ZrCu6Ga6 (Immm)

The starting structure is a calculated one from the Alexandria database (agm006091733).

We optimised the atoms and lattice with plane-wave r2SCAN in our DFT code, keeping the symmetry. We then ran the hybrid HSE06 (our DFT code) on the result. For comparison we relaxed it with PBEsol (our DFT code) and the machine-learned potential MACE-MPA-0.

Computing times, on virtual CPUs of a shared AMD EPYC server
Method | k-points | One run
r2SCAN (our DFT code) | 8×8×8 | 1.9 min on 2 CPUs
r2SCAN (VASP) | 8×8×8 | not given
PBEsol (our DFT code) | 8×8×8 | 68 s on 2 CPUs
TPSS (VASP) | 8×8×8 | not given
OFR2 (VASP) | 8×8×8 | not given
HSE06 (our DFT code) | 8×8×8 | 88 s on 16 CPUs
HISS (our DFT code) | 8×8×8 | 1.7 min on 16 CPUs
MACE-MPA-0 | n/a | under 1 s on 1 CPU
One run is the wall time to compute the 13-atom cell from scratch, at fixed geometry with those k-points, plus any analysis of its bands, orbitals and charges, which differs between methods.

HSE06 tends to make a metal's bands too wide and its moments too large, so a GGA is often nearer to measurement. The density of states is a broadened average over interpolated bands, and can be 20% or more from the value at the Fermi level itself.

{"space_group": "Immm (No. 71)", "abc_angstrom": [5.129, 8.288, 8.502], "angles": [90, 90, 90], "sites": [["Cu", "4h", 0.5, 0.2424, 0], ["Cu", "8k", 0.25, 0.25, 0.25], ["Ga", "4g", 0, 0.3459, 0], ["Ga", "4i", 0, 0, 0.3417], ["Ga", "4j", 0.5, 0, 0.173], ["Zr", "2a", 0, 0, 0]]}

Method | Formation energy (eV/atom) | Bulk modulus (GPa) | Density of states within 0.4 eV of E_F (states/eV per atom) | Shear modulus (GPa)
r2SCAN | −0.274 | n/a | 0.24 | n/a
PBEsol | −0.296 | 134 | 0.25 | 75
MACE-MPA-0 | −0.251 | 108 | n/a | 53
HSE06 | n/a | n/a | 0.19 | n/a

At 0 K, PBEsol finds no imaginary vibration at the zone centre.